Relaxed structures: HfSiS4

In HfSiS4, a fraction x of the Hf atoms was replaced by Ti. Every composition used one cell of 12 atoms with 2 of these sites, and the atoms and the lattice relaxed.

HfTiSi2S8 (I-4m2), relaxed in PBEsol:
{"group": "I-4m2", "cell": {"a": 8.033, "c": 7.319}, "sites": [["Hf", "2a", 0, 0, 0], ["S", "8i", 0, 0.1871, 0.2947], ["S", "8i", 0, 0.3194, 0.9604], ["Si", "2b", 0, 0, 0.5], ["Si", "2d", 0, 0.5, 0.75], ["Ti", "2c", 0, 0.5, 0.25]]}

TiSiS4 (I41/amd), relaxed in PBEsol:
{"group": "I4_1/amd", "origin": 2, "cell": {"a": 7.869, "c": 7.297}, "sites": [["S", "16h", 0, 0.0649, 0.6642], ["Si", "4a", 0, 0.25, 0.875], ["Ti", "4b", 0, 0.25, 0.375]]}
